Relaxed structures from a DFT study of Ba on Ga's site in Ga2O3 (C2/m)

They can include metastable forms and reference structures, such as a clean host or a free molecule. Learned potentials proposed many of the starting structures, and made any amorphous part.

A periodic cell (BaGa31O48, atomic moments summing to 0.9 μB), relaxed in r2SCAN:
80
Lattice="7.5168 1.5199 -5.6385 -6.1282 7.5993 -0.0024 4.7396 7.5993 5.6432" pbc="T T T"
O 3.382 6.1 -5.29
Ga 5.206 3.107 -4.602
Ga 5.313 6.097 -4.623
O 7.015 3.434 -4.367
Ba 1.843 8.961 -4.09
O 0.692 6.955 -3.963
Ga 2.187 5.829 -3.911
O 5.037 1.498 -3.463
O 4.914 7.616 -3.478
O 4.785 4.617 -3.436
O 2.609 3.01 -2.225
O 2.626 6.051 -2.155
O 8.698 7.604 -2.204
O 2.6 12.142 -2.223
O 2.776 9.094 -1.945
Ga 5.408 4.556 -1.699
Ga -0.626 6.063 -1.69
Ga 5.36 7.6 -1.692
Ga -0.665 9.124 -1.664
Ga 5.37 10.626 -1.678
O 0.335 10.652 -1.464
O 0.34 4.525 -1.416
O 6.399 6.081 -1.418
O 0.329 7.602 -1.352
O 6.384 9.11 -1.388
O 6.388 12.15 -1.378
Ga 2.279 1.487 -1.122
Ga 8.304 6.045 -1.105
Ga 8.294 9.111 -1.065
Ga 2.235 4.523 -1.024
Ga 2.244 7.593 -0.965
Ga 2.23 10.617 -1.016
O -1.966 6.008 -0.405
O -1.961 9.19 -0.379
O 4.033 13.653 -0.364
O 4.112 4.538 -0.346
O 4.133 7.534 -0.279
O 10.221 9.088 -0.328
O 4.112 10.658 -0.295
O -3.85 7.613 0.083
O 2.052 3.041 0.34
O 8.089 7.581 0.299
O 2.019 12.138 0.324
O 2.037 6.064 0.366
O 8.127 10.595 0.354
O 2.02 9.107 0.456
Ga -2.175 7.604 0.99
Ga -2.201 10.634 1.041
Ga 3.925 12.102 1.039
Ga 3.736 15.137 1.009
Ga 3.915 6.046 1.058
Ga 3.882 9.101 1.075
O -0.304 4.644 1.379
O 5.802 6.015 1.391
O -0.308 7.62 1.391
O 5.774 9.059 1.376
O -0.302 10.63 1.367
O 5.831 12.013 1.379
Ga 6.753 7.543 1.59
Ga 0.708 12.126 1.635
Ga 0.732 3.152 1.653
Ga 0.707 6.128 1.666
Ga 0.679 9.127 1.708
Ga 6.809 10.518 1.671
O 3.554 4.549 2.23
O 3.536 7.561 2.225
O -2.575 9.113 2.175
O 3.537 10.617 2.243
O 3.408 13.579 2.224
O 1.252 15.191 3.283
O 1.129 12.159 3.414
O 1.155 9.119 3.471
Ga 4.016 7.592 3.971
Ga 4.033 10.614 4.016
Ga -2.099 12.173 4.004
O 5.055 9.088 4.267
O -1.1 13.695 4.394
Ga 0.906 13.711 4.501
Ga 0.766 10.662 4.581
O 2.621 10.683 5.245

A periodic cell (BaGa31O48, charge +3, net moment 2 μB), relaxed in HSE06:
80
Lattice="7.5168 1.5199 -5.6385 -6.1282 7.5993 -0.0024 4.7396 7.5993 5.6432" pbc="T T T"
O 3.475 6.096 -5.288
Ga 5.436 6.138 -4.77
Ga 5.176 3.027 -4.685
O 7.116 3.103 -4.388
Ba 1.621 8.07 -4.335
Ga 8.299 4.524 -3.946
Ga 2.936 5.305 -3.718
O 5.106 1.481 -3.486
O 5.069 7.556 -3.508
O 4.706 4.572 -3.436
O 2.546 9.788 -2.505
O 3.011 8.602 -2.325
O 2.515 2.983 -2.238
O 8.613 7.636 -2.199
O 2.552 12.247 -2.181
O 2.542 6.012 -2.118
Ga -0.552 6.101 -1.692
Ga 5.374 7.593 -1.688
Ga -0.669 9.144 -1.663
Ga 5.402 10.685 -1.682
Ga 5.351 4.564 -1.647
O 0.448 7.662 -1.557
O 0.314 10.694 -1.529
O 0.292 4.522 -1.363
O 6.345 6.064 -1.398
O 6.333 9.134 -1.394
O 6.393 12.198 -1.379
Ga 2.218 1.464 -1.056
Ga 8.245 6.123 -1.095
Ga 8.222 9.167 -1.127
Ga 2.156 4.451 -0.973
Ga 2.154 10.845 -0.882
Ga 2.208 7.458 -0.831
O -1.927 6.066 -0.464
O -1.983 9.142 -0.403
O 4.08 10.711 -0.351
O 4.045 4.51 -0.343
O 4.085 7.53 -0.298
O 10.138 9.065 -0.348
O 4.081 13.774 -0.314
O -3.959 7.56 0.168
O 7.918 7.598 0.294
O 2.013 9.153 0.276
O 2.04 2.972 0.357
O 1.981 6.015 0.414
O 8.084 10.594 0.363
O 2.04 12.263 0.403
Ga -2.219 7.611 1.007
Ga 3.834 9.136 1.043
Ga -2.18 10.623 1.037
Ga 4.063 12.211 1.039
Ga 3.452 15.183 1.024
Ga 3.866 6.027 1.089
O -0.277 7.594 1.266
O -0.263 10.638 1.297
O -0.273 4.486 1.382
O 5.733 5.991 1.41
O 5.682 9.057 1.358
O 6.01 12.172 1.416
Ga 6.608 7.537 1.62
Ga 0.668 9.108 1.634
Ga 0.616 6.056 1.688
Ga 6.692 10.49 1.653
Ga 0.686 12.146 1.666
O 3.526 4.522 2.224
O 3.476 7.601 2.197
O -2.514 9.12 2.175
O 3.604 10.694 2.185
O 3.742 13.746 2.175
O 1.203 15.232 3.275
O 1.121 9.155 3.411
O 1.163 12.194 3.422
Ga 3.943 7.608 3.945
Ga 4.015 10.628 3.969
Ga -2.118 12.192 3.979
O -1.126 13.723 4.333
O 4.957 9.092 4.38
Ga 0.765 10.694 4.543
Ga 0.937 13.764 4.461
O 2.656 10.614 5.267

A periodic cell (BaGa31O48, charge +2, net moment 1 μB), relaxed in HSE06:
80
Lattice="7.5168 1.5199 -5.6385 -6.1282 7.5993 -0.0024 4.7396 7.5993 5.6432" pbc="T T T"
O 3.473 6.122 -5.3
Ga 5.432 6.142 -4.774
Ga 5.257 3.038 -4.661
O 7.039 3.072 -4.277
Ba 1.585 8.234 -4.33
Ga 8.175 4.421 -3.971
Ga 2.909 5.371 -3.723
O 5.013 1.448 -3.471
O 5.079 7.569 -3.515
O 4.674 4.618 -3.429
O 2.656 9.799 -2.477
O 3.004 8.572 -2.292
O 2.54 2.984 -2.226
O 8.608 7.632 -2.203
O 2.518 12.237 -2.197
O 2.522 6.015 -2.099
Ga 5.333 4.563 -1.656
Ga -0.551 6.098 -1.699
Ga 5.38 7.599 -1.694
Ga -0.694 9.142 -1.673
Ga 5.413 10.683 -1.675
O 0.432 7.665 -1.554
O 0.297 4.521 -1.371
O 6.337 6.061 -1.402
O 6.352 9.134 -1.397
O 0.267 10.688 -1.426
O 6.407 12.193 -1.364
Ga 2.208 1.465 -1.059
Ga 8.243 6.109 -1.117
Ga 8.247 9.17 -1.117
Ga 2.154 4.442 -0.962
Ga 2.126 10.849 -0.893
Ga 2.196 7.469 -0.825
O -1.926 6.069 -0.474
O 10.153 9.038 -0.363
O -1.993 9.143 -0.392
O 4.084 10.719 -0.353
O 4.035 4.516 -0.331
O 4.096 7.535 -0.301
O 4.081 13.755 -0.322
O -3.949 7.566 0.167
O 7.925 7.579 0.287
O 2.016 9.158 0.285
O 2.016 2.964 0.368
O 1.984 6.019 0.415
O 8.134 10.593 0.359
O 2.034 12.256 0.402
Ga -2.208 7.617 1
Ga 3.852 9.144 1.038
Ga -2.21 10.624 1.047
Ga 4.078 12.199 1.031
Ga 3.46 15.165 1.019
Ga 3.871 6.028 1.084
O -0.267 7.584 1.259
O 5.716 9.078 1.323
O -0.282 10.636 1.335
O -0.285 4.481 1.367
O 5.737 5.999 1.405
O 6.026 12.158 1.415
Ga 6.614 7.545 1.62
Ga 0.662 9.108 1.631
Ga 0.615 6.033 1.685
Ga 6.757 10.494 1.655
Ga 0.676 12.145 1.662
O 3.543 4.533 2.237
O 3.482 7.602 2.179
O -2.486 9.115 2.181
O 3.603 10.696 2.176
O 3.749 13.725 2.169
O 1.203 15.216 3.274
O 1.131 9.15 3.405
O 1.153 12.194 3.417
Ga 3.953 7.606 3.926
Ga 4.032 10.619 3.962
Ga -2.102 12.19 3.991
O 4.997 9.082 4.23
O -1.124 13.724 4.344
Ga 0.788 10.687 4.547
Ga 0.931 13.758 4.471
O 2.659 10.642 5.24

A periodic cell (BaGa31O48, charge +1), relaxed in HSE06:
80
Lattice="7.5168 1.5199 -5.6385 -6.1282 7.5993 -0.0024 4.7396 7.5993 5.6432" pbc="T T T"
O 3.452 6.093 -5.297
Ga 5.245 3.11 -4.621
Ga 5.314 6.095 -4.615
O 7.06 3.401 -4.536
Ga 2.188 5.925 -3.986
Ba 2.079 9.19 -3.737
O 5.139 1.505 -3.478
O 4.917 7.633 -3.462
O 4.856 4.607 -3.424
O 2.606 2.999 -2.226
O 2.526 6.102 -2.199
O 8.66 7.624 -2.205
O 2.507 12.114 -2.23
Ga 5.432 4.542 -1.687
Ga -0.599 6.073 -1.679
Ga 5.379 7.593 -1.677
Ga -0.687 9.12 -1.672
O 2.987 9.107 -1.71
Ga 5.385 10.632 -1.658
Ga 5.384 13.659 -1.627
O 0.408 7.635 -1.494
O 0.37 10.62 -1.466
O 0.343 4.533 -1.362
O 6.395 6.077 -1.384
O 6.376 9.111 -1.391
O 6.388 12.15 -1.362
Ga 2.248 1.474 -1.123
Ga 2.242 4.503 -1.064
Ga 8.295 6.077 -1.113
Ga 8.286 9.134 -1.052
Ga 2.217 7.502 -0.849
Ga 2.194 10.74 -0.845
O 4.101 4.549 -0.371
O -1.939 6.057 -0.407
O 10.174 9.113 -0.37
O -1.974 9.168 -0.385
O 3.981 13.619 -0.415
O 4.119 7.528 -0.277
O 4.103 10.694 -0.279
O -3.904 7.596 0.11
O 8.114 7.6 0.32
O 2.056 3.05 0.357
O 2.031 6.05 0.399
O 8.142 10.617 0.37
O 2.007 12.183 0.406
O 2.033 9.125 0.469
Ga -2.169 7.601 0.975
Ga -2.225 10.63 1.045
O 5.724 14.819 1.006
Ga 3.803 15.177 0.967
Ga 3.928 6.048 1.083
Ga 3.954 12.163 1.088
Ga 3.905 9.121 1.156
O -0.284 7.637 1.307
O 5.799 9.095 1.348
O -0.314 10.65 1.345
O -0.325 4.664 1.403
O 5.798 6.06 1.407
O 5.853 12.084 1.413
Ga 0.68 3.167 1.619
Ga 6.773 7.579 1.596
Ga 0.682 6.141 1.683
Ga 0.654 9.15 1.708
Ga 6.816 10.568 1.668
Ga 0.655 12.159 1.673
O 3.583 4.55 2.232
O -2.584 9.095 2.19
O 3.63 13.693 2.202
O 3.567 7.564 2.251
O 3.571 10.659 2.261
O 1.229 15.186 3.301
O 1.097 12.188 3.428
O 1.11 9.134 3.459
Ga 4.012 7.606 4.018
Ga 4.05 10.622 4.043
O 5.065 9.093 4.187
O -1.146 13.666 4.455
Ga 0.915 13.717 4.534
Ga 0.781 10.672 4.58
O 2.622 10.706 5.221

A periodic cell (BaGa31O48, net moment 1 μB), relaxed in HSE06:
80
Lattice="7.5168 1.5199 -5.6385 -6.1282 7.5993 -0.0024 4.7396 7.5993 5.6432" pbc="T T T"
O 3.423 6.089 -5.28
Ga 5.259 3.1 -4.616
Ga 5.288 6.098 -4.608
O 7.075 3.379 -4.543
Ga 2.092 5.979 -3.981
Ba 2.073 9.125 -3.728
O 5.102 1.521 -3.464
O 4.883 4.602 -3.417
O 4.921 7.638 -3.445
O 2.614 3.008 -2.213
O 2.543 6.093 -2.184
O 8.672 7.621 -2.205
O 2.514 12.113 -2.227
Ga 5.445 4.547 -1.679
Ga -0.63 6.064 -1.684
Ga 5.401 7.592 -1.667
Ga -0.69 9.116 -1.67
O 2.977 9.112 -1.703
Ga 5.407 10.639 -1.649
Ga 5.436 13.7 -1.616
O 0.383 7.621 -1.451
O 0.371 10.616 -1.459
O 0.34 4.539 -1.356
O 6.421 6.078 -1.393
O 6.397 9.112 -1.379
O 6.401 12.158 -1.355
Ga 2.25 1.482 -1.109
Ga 2.247 4.516 -1.058
Ga 8.327 6.079 -1.097
Ga 8.324 9.124 -1.035
Ga 2.197 10.735 -0.853
Ga 2.212 7.487 -0.846
O 4.116 4.548 -0.365
O -1.954 6.055 -0.389
O 10.208 9.122 -0.371
O -1.966 9.17 -0.37
O 4.017 13.602 -0.418
O 4.123 7.534 -0.284
O 4.113 10.68 -0.279
O -3.912 7.604 0.112
O 8.163 7.6 0.328
O 2.059 3.057 0.364
O 2.039 6.043 0.412
O 8.152 10.62 0.376
O 2.009 12.174 0.394
O 2.036 9.118 0.463
Ga -2.177 7.599 0.976
Ga 3.875 15.143 1.023
Ga 3.948 6.056 1.103
Ga -2.217 10.636 1.054
Ga 3.95 12.156 1.093
O 5.685 14.854 1.144
Ga 3.924 9.118 1.154
O -0.286 7.63 1.327
O -0.331 4.652 1.401
O 5.837 6.069 1.351
O 5.824 9.091 1.352
O -0.3 10.651 1.352
O 5.838 12.068 1.428
Ga 0.677 3.151 1.623
Ga 6.819 7.581 1.605
Ga 0.678 6.126 1.685
Ga 0.661 9.144 1.714
Ga 6.831 10.576 1.679
Ga 0.673 12.164 1.685
O 3.592 4.547 2.231
O 3.555 7.581 2.236
O -2.564 9.098 2.201
O 3.52 13.634 2.227
O 3.567 10.642 2.26
O 1.27 15.208 3.31
O 1.135 12.168 3.433
O 1.114 9.13 3.467
Ga 4.047 7.599 4.007
Ga 4.049 10.628 4.042
O 5.074 9.11 4.176
O -1.06 13.693 4.193
Ga 0.874 13.719 4.523
Ga 0.786 10.673 4.6
O 2.631 10.707 5.233

A periodic cell (BaGa31O48, charge -1), relaxed in HSE06:
80
Lattice="7.5168 1.5199 -5.6385 -6.1282 7.5993 -0.0024 4.7396 7.5993 5.6432" pbc="T T T"
O 3.414 6.096 -5.28
Ga 5.228 3.112 -4.595
Ga 5.291 6.103 -4.612
O 7.011 3.465 -4.507
Ga 2.096 5.953 -3.967
Ba 1.997 9.124 -3.916
O 5.079 1.513 -3.465
O 4.933 7.642 -3.458
O 4.837 4.627 -3.41
O 2.603 3.015 -2.215
O 2.547 6.082 -2.185
O 8.659 7.626 -2.218
O 2.527 12.127 -2.248
O 2.855 9.113 -1.774
Ga 5.439 4.555 -1.68
Ga -0.631 6.054 -1.699
Ga 5.373 7.607 -1.67
Ga -0.667 9.119 -1.674
Ga 5.38 10.637 -1.642
Ga 5.434 13.711 -1.608
O 0.349 10.635 -1.455
O 0.339 4.53 -1.358
O 6.411 6.089 -1.406
O 0.353 7.602 -1.44
O 6.383 9.117 -1.369
O 6.386 12.163 -1.343
Ga 2.284 1.488 -1.129
Ga 2.244 4.539 -1.05
Ga 8.32 6.054 -1.126
Ga 8.318 9.119 -1.037
Ga 2.253 7.581 -0.919
Ga 2.239 10.646 -0.934
O 4.111 4.551 -0.361
O -1.954 6.031 -0.404
O 10.203 9.123 -0.371
O -1.955 9.198 -0.379
O 3.995 13.611 -0.436
O 4.151 7.506 -0.261
O 4.136 10.702 -0.249
O -3.839 7.611 0.075
O 8.153 7.596 0.319
O 2.011 12.128 0.348
O 2.061 3.073 0.366
O 2.045 6.085 0.382
O 8.142 10.607 0.387
O 2.029 9.115 0.528
Ga -2.167 7.611 0.986
Ga 3.839 15.115 1.035
Ga 3.945 6.067 1.085
Ga 3.896 9.116 1.133
Ga -2.215 10.652 1.056
Ga 3.94 12.136 1.086
O 5.615 14.755 1.191
O -0.298 7.643 1.342
O -0.324 4.681 1.389
O 5.844 6.05 1.351
O 5.806 9.081 1.366
O -0.311 10.656 1.374
O 5.832 12.051 1.436
Ga 0.676 3.172 1.625
Ga 6.801 7.572 1.583
Ga 0.701 12.151 1.648
Ga 0.696 6.15 1.657
Ga 0.655 9.152 1.729
Ga 6.814 10.562 1.682
O 3.6 4.567 2.237
O 3.577 7.577 2.249
O -2.548 9.115 2.199
O 3.458 13.593 2.229
O 3.576 10.627 2.281
O 1.266 15.21 3.282
O 1.112 12.168 3.415
O 1.09 9.134 3.487
Ga 4.044 7.601 4.012
Ga 4.049 10.616 4.061
O 5.083 9.102 4.234
O -1.055 13.703 4.245
Ga 0.902 13.722 4.495
Ga 0.77 10.686 4.594
O 2.604 10.717 5.219

A periodic cell (BaGa31O48, net moment 1 μB), relaxed in HSE06:
80
Lattice="7.5168 1.5199 -5.6385 -6.1282 7.5993 -0.0024 4.7396 7.5993 5.6432" pbc="T T T"
O 3.403 6.115 -5.278
Ga 5.235 3.14 -4.586
Ga 5.315 6.119 -4.617
O 7.031 3.397 -4.415
Ba 1.945 8.975 -3.973
Ga 2.204 5.834 -3.913
O 5.074 1.52 -3.471
O 4.929 7.647 -3.468
O 4.809 4.648 -3.419
O 2.609 3.014 -2.215
O 2.575 6.082 -2.155
O 8.657 7.636 -2.211
O 2.547 12.151 -2.235
O 2.816 9.137 -1.845
Ga 5.419 4.572 -1.685
Ga 5.368 7.618 -1.679
Ga -0.665 9.143 -1.673
Ga 5.38 10.651 -1.662
Ga -0.577 6.083 -1.638
O 0.351 4.535 -1.367
O 6.399 6.1 -1.407
O 0.367 7.638 -1.408
O 6.377 9.131 -1.386
O 0.336 10.664 -1.446
O 6.395 12.173 -1.357
Ga 2.283 1.496 -1.122
Ga 8.306 6.064 -1.127
Ga 8.289 9.142 -1.068
Ga 2.246 4.533 -1.023
Ga 2.233 10.666 -0.971
Ga 2.262 7.617 -0.914
O 4.107 4.557 -0.352
O -1.951 6.031 -0.413
O 10.21 9.095 -0.361
O -1.956 9.2 -0.383
O 4.004 13.66 -0.421
O 4.145 7.538 -0.267
O 4.131 10.707 -0.279
O -3.841 7.619 0.078
O 8.099 7.6 0.312
O 2.059 3.068 0.363
O 2.042 6.095 0.383
O 8.158 10.601 0.371
O 2.035 12.161 0.363
O 2.038 9.129 0.508
Ga 3.755 15.214 0.947
Ga -2.169 7.63 0.996
Ga 3.974 12.13 1.033
Ga 3.926 6.069 1.073
Ga 3.891 9.127 1.121
Ga -2.209 10.656 1.052
O -0.296 7.636 1.346
O -0.31 4.658 1.384
O 5.816 6.031 1.375
O 5.79 9.078 1.361
O -0.305 10.65 1.372
O 5.868 12.014 1.408
O 5.456 14.563 1.475
Ga 0.689 3.142 1.634
Ga 6.75 7.56 1.587
Ga 0.698 12.142 1.64
Ga 0.697 6.14 1.663
Ga 0.663 9.146 1.711
Ga 6.838 10.52 1.678
O 3.59 4.573 2.236
O 3.581 7.581 2.247
O -2.553 9.129 2.187
O 3.626 13.651 2.212
O 3.582 10.659 2.261
O 1.253 15.201 3.273
O 1.133 12.188 3.41
O 1.117 9.145 3.472
Ga 4.047 7.606 3.999
Ga 4.052 10.631 4.036
Ga -2.088 12.192 4.013
O 5.07 9.109 4.248
O -1.087 13.705 4.384
Ga 0.907 13.735 4.495
Ga 0.781 10.692 4.577
O 2.624 10.712 5.233

A periodic cell (BaGa31O48, charge +1), relaxed in HSE06:
80
Lattice="7.5168 1.5199 -5.6385 -6.1282 7.5993 -0.0024 4.7396 7.5993 5.6432" pbc="T T T"
O 3.411 6.119 -5.279
Ga 5.308 3.057 -4.583
Ga 5.28 6.09 -4.595
O 7.138 3.167 -4.324
O 1.016 7.473 -4.316
Ga 8.145 4.622 -4.008
Ga 2.038 6.027 -3.986
Ba 2.609 9.122 -3.775
O 4.969 7.685 -3.465
O 4.958 1.523 -3.435
O 4.903 4.603 -3.427
O 2.593 3.06 -2.244
O 2.521 6.101 -2.193
O 8.71 7.605 -2.18
O 2.517 12.142 -2.222
O 2.502 9.119 -1.817
Ga 5.409 4.573 -1.673
Ga -0.674 6.059 -1.692
Ga 5.43 7.603 -1.659
Ga -0.672 9.124 -1.689
Ga 5.435 10.638 -1.653
O 0.31 4.545 -1.367
O 6.419 6.086 -1.39
O 0.293 7.589 -1.352
O 6.427 9.118 -1.376
O 0.287 10.657 -1.371
O 6.423 12.153 -1.38
Ga 2.221 1.564 -1.18
Ga 2.218 4.537 -1.059
Ga 8.338 6.095 -1.061
Ga 8.351 9.121 -1.024
Ga 2.143 7.465 -0.853
Ga 2.14 10.78 -0.879
O 4.084 4.546 -0.358
O -2.021 6.099 -0.389
O -2.018 9.104 -0.386
O 10.221 9.118 -0.358
O 4.081 10.66 -0.355
O 4.059 13.63 -0.378
O 4.087 7.569 -0.346
O -4.039 7.6 0.072
O 8.174 7.597 0.343
O 2.032 3.012 0.358
O 2.049 6.023 0.411
O 2.055 9.125 0.44
O 8.175 10.64 0.363
O 2.01 12.189 0.398
Ga -1.968 7.6 0.932
Ga -2.228 10.63 1.045
Ga 3.924 15.191 1.049
Ga 3.951 6.061 1.084
Ga 3.936 9.114 1.082
Ga 3.936 12.16 1.065
O -0.33 4.632 1.381
O 5.839 6.071 1.365
O -0.175 7.613 1.374
O 5.841 9.103 1.359
O -0.31 10.619 1.367
O 5.83 12.105 1.373
Ga 6.832 7.586 1.614
Ga 6.833 10.612 1.636
Ga 0.732 6.07 1.716
Ga 0.732 9.158 1.732
Ga 0.652 12.144 1.666
O 3.584 4.534 2.214
O 3.589 7.583 2.219
O -2.534 9.046 2.174
O 3.58 10.638 2.213
O 3.538 13.654 2.21
O 1.17 12.113 3.41
O 1.194 15.191 3.373
O 1.177 9.125 3.479
Ga 4.05 7.595 4.002
Ga 4.024 10.637 3.993
Ga -2.101 12.151 3.996
O 5.045 9.127 4.228
O -1.085 13.663 4.228
Ga 0.831 13.62 4.468
Ga 0.809 10.634 4.623
O 2.676 10.693 5.272

A periodic cell (BaGa31O48, charge +3), relaxed in DD-RSH-CAM:
80
Lattice="7.5168 1.5199 -5.6385 -6.1282 7.5993 -0.0024 4.7396 7.5993 5.6432" pbc="T T T"
O 3.49 6.084 -5.278
Ga 5.432 6.148 -4.781
Ga 5.16 3.026 -4.693
O 7.096 3.139 -4.346
Ba 1.643 8.081 -4.338
Ga 8.302 4.557 -3.941
Ga 2.939 5.302 -3.713
O 5.135 1.472 -3.498
O 5.084 7.568 -3.517
O 4.707 4.572 -3.433
O 2.569 9.784 -2.469
O 2.977 8.595 -2.283
O 2.481 2.983 -2.23
O 8.567 7.639 -2.195
O 2.51 12.246 -2.171
O 2.535 5.999 -2.111
Ga -0.545 6.094 -1.705
Ga 5.374 7.593 -1.694
Ga -0.663 9.134 -1.671
Ga 5.405 10.685 -1.685
Ga 5.347 4.561 -1.644
O 0.443 7.653 -1.534
O 0.303 10.689 -1.508
O 0.293 4.522 -1.356
O 6.333 6.062 -1.402
O 6.323 9.133 -1.392
O 6.386 12.197 -1.368
Ga 2.215 1.463 -1.064
Ga 8.231 6.126 -1.089
Ga 8.209 9.168 -1.123
Ga 2.155 4.451 -0.969
Ga 2.144 10.849 -0.866
Ga 2.206 7.448 -0.82
O -1.928 6.057 -0.488
O -1.988 9.146 -0.421
O 10.134 9.075 -0.36
O 4.074 10.722 -0.359
O 4.038 4.502 -0.346
O 4.081 7.524 -0.308
O 4.068 13.771 -0.329
O -3.932 7.559 0.153
O 7.934 7.59 0.303
O 2.021 9.152 0.296
O 2.039 2.975 0.366
O 1.988 6.017 0.428
O 8.081 10.586 0.375
O 2.039 12.259 0.412
Ga -2.203 7.617 0.997
Ga 3.845 9.133 1.038
Ga -2.176 10.623 1.029
Ga 4.073 12.21 1.034
Ga 3.475 15.18 1.006
Ga 3.875 6.027 1.083
O -0.272 7.598 1.262
O 5.691 9.056 1.335
O -0.262 10.64 1.295
O -0.276 4.497 1.369
O 5.74 5.994 1.391
O 6.024 12.164 1.417
Ga 6.607 7.539 1.607
Ga 0.66 9.114 1.633
Ga 0.61 6.062 1.685
Ga 6.685 10.487 1.657
Ga 0.673 12.149 1.663
O 3.561 4.525 2.222
O 3.514 7.6 2.194
O -2.482 9.121 2.166
O 3.648 10.69 2.182
O 3.774 13.748 2.161
O 1.163 15.227 3.273
O 1.079 9.155 3.415
O 1.122 12.191 3.423
Ga 3.954 7.606 3.943
Ga 4.03 10.626 3.971
Ga -2.113 12.192 3.982
O -1.133 13.722 4.347
O 4.958 9.087 4.371
Ga 0.759 10.694 4.544
Ga 0.942 13.763 4.453
O 2.656 10.612 5.261

A periodic cell (BaGa31O48, charge +2, net moment 1 μB), relaxed in DD-RSH-CAM:
80
Lattice="7.5168 1.5199 -5.6385 -6.1282 7.5993 -0.0024 4.7396 7.5993 5.6432" pbc="T T T"
O 3.488 6.115 -5.291
Ga 5.255 3.04 -4.668
Ba 1.586 8.293 -4.355
O 7.027 3.105 -4.28
Ga 8.163 4.445 -3.971
Ga 2.91 5.377 -3.717
O 5.048 1.434 -3.484
O 5.088 7.581 -3.523
O 4.67 4.622 -3.427
O 2.657 9.789 -2.438
O 2.969 8.572 -2.267
O 2.508 2.981 -2.219
O 8.567 7.632 -2.199
O 2.48 12.238 -2.191
O 2.513 6.002 -2.088
Ga 5.336 4.557 -1.658
Ga -0.543 6.091 -1.708
Ga 5.379 7.597 -1.701
Ga -0.684 9.137 -1.681
Ga 5.418 10.683 -1.677
O 0.429 7.658 -1.532
O 0.297 4.519 -1.365
O 6.324 6.06 -1.406
O 6.338 9.132 -1.391
O 0.266 10.681 -1.425
O 6.402 12.191 -1.353
Ga 2.209 1.468 -1.062
Ga 8.229 6.11 -1.111
Ga 8.234 9.165 -1.112
Ga 2.152 4.439 -0.953
Ga 2.123 10.859 -0.88
Ga 2.195 7.453 -0.814
O -1.927 6.062 -0.494
O 10.141 9.039 -0.375
O -1.992 9.145 -0.408
O 4.084 10.725 -0.357
O 4.033 4.507 -0.338
O 4.091 7.533 -0.31
O 4.071 13.747 -0.333
O -3.922 7.568 0.15
O 7.932 7.569 0.294
O 2.028 9.154 0.3
O 2.017 2.971 0.382
O 1.99 6.022 0.435
O 8.142 10.584 0.371
O 2.032 12.25 0.413
Ga -2.088 4.63 0.854
Ga -2.192 7.625 0.992
Ga 3.863 9.14 1.038
Ga -2.204 10.624 1.041
Ga 4.087 12.194 1.029
Ga 3.472 15.157 1.002
Ga 3.88 6.026 1.075
O -0.261 7.589 1.26
O 5.724 9.076 1.317
O -0.278 10.635 1.328
O -0.291 4.497 1.359
O 5.743 6.002 1.385
O 6.043 12.152 1.417
Ga 6.616 7.545 1.611
Ga 0.661 9.113 1.629
Ga 0.61 6.039 1.685
Ga 6.756 10.49 1.657
Ga 0.665 12.146 1.658
O 3.585 4.536 2.234
O 3.522 7.597 2.178
O -2.459 9.118 2.176
O 3.647 10.69 2.179
O 3.784 13.725 2.157
O 1.165 15.213 3.277
O 1.091 9.145 3.409
O 1.111 12.194 3.417
Ga 3.957 7.602 3.93
Ga 4.04 10.616 3.971
Ga -2.097 12.188 3.996
O 4.991 9.076 4.246
O -1.132 13.722 4.352
Ga 0.782 10.687 4.545
Ga 0.932 13.755 4.468
O 2.647 10.644 5.227

A periodic cell (BaGa31O48, charge +1), relaxed in DD-RSH-CAM:
80
Lattice="7.5168 1.5199 -5.6385 -6.1282 7.5993 -0.0024 4.7396 7.5993 5.6432" pbc="T T T"
O 3.446 6.102 -5.278
Ga 5.241 3.129 -4.605
Ga 5.321 6.119 -4.633
O 7.037 3.392 -4.425
Ga 2.268 5.809 -3.923
Ba 2.029 9.066 -3.886
O 5.15 1.503 -3.481
O 4.948 7.653 -3.47
O 4.829 4.639 -3.425
O 2.564 2.989 -2.22
O 8.611 7.646 -2.205
O 2.486 12.152 -2.22
O 2.517 6.065 -2.15
Ga 5.417 4.566 -1.687
Ga -0.586 6.072 -1.675
Ga 5.393 7.609 -1.682
Ga -0.664 9.132 -1.675
O 2.89 9.135 -1.749
Ga 5.404 10.662 -1.66
Ga 5.431 13.707 -1.61
O 0.403 7.636 -1.458
O 0.341 4.533 -1.353
O 6.392 6.089 -1.4
O 6.369 9.132 -1.381
O 0.351 10.647 -1.45
O 6.396 12.174 -1.338
Ga 2.264 1.466 -1.137
Ga 8.298 6.1 -1.121
Ga 8.288 9.151 -1.053
Ga 2.231 4.479 -1.026
Ga 2.178 10.783 -0.866
Ga 2.208 7.486 -0.836
O 4.09 4.547 -0.37
O -1.947 6.046 -0.432
O 10.192 9.088 -0.375
O -1.968 9.184 -0.406
O 3.983 13.655 -0.431
O 4.093 7.549 -0.318
O 4.085 10.701 -0.318
O -3.854 7.61 0.089
O 8.098 7.605 0.322
O 2.058 3.07 0.387
O 2.038 6.064 0.434
O 8.161 10.593 0.385
O 2.023 12.186 0.419
O 2.048 9.133 0.469
Ga -2.155 7.621 0.968
Ga 3.753 15.188 0.958
Ga 3.927 6.053 1.081
Ga 3.897 9.126 1.141
Ga -2.213 10.643 1.052
Ga 3.978 12.155 1.061
O 5.618 14.61 1.229
O 5.804 6.044 1.343
O -0.281 7.642 1.305
O 5.786 9.076 1.337
O -0.302 10.645 1.343
O -0.325 4.662 1.386
O 5.878 12.032 1.41
Ga 0.669 3.161 1.631
Ga 6.743 7.56 1.577
Ga 0.666 6.139 1.68
Ga 0.662 9.149 1.696
Ga 6.816 10.518 1.664
Ga 0.654 12.155 1.662
O 3.636 4.561 2.24
O 3.609 7.577 2.237
O -2.54 9.111 2.186
O 3.685 13.684 2.191
O 3.617 10.658 2.25
O 1.194 15.188 3.279
O 1.079 12.189 3.421
O 1.082 9.143 3.457
Ga 4.04 7.601 4.003
Ga 4.057 10.627 4.035
O 5.057 9.102 4.248
O -1.103 13.705 4.413
Ga 0.893 13.729 4.505
Ga 0.79 10.684 4.568
O 2.624 10.695 5.219
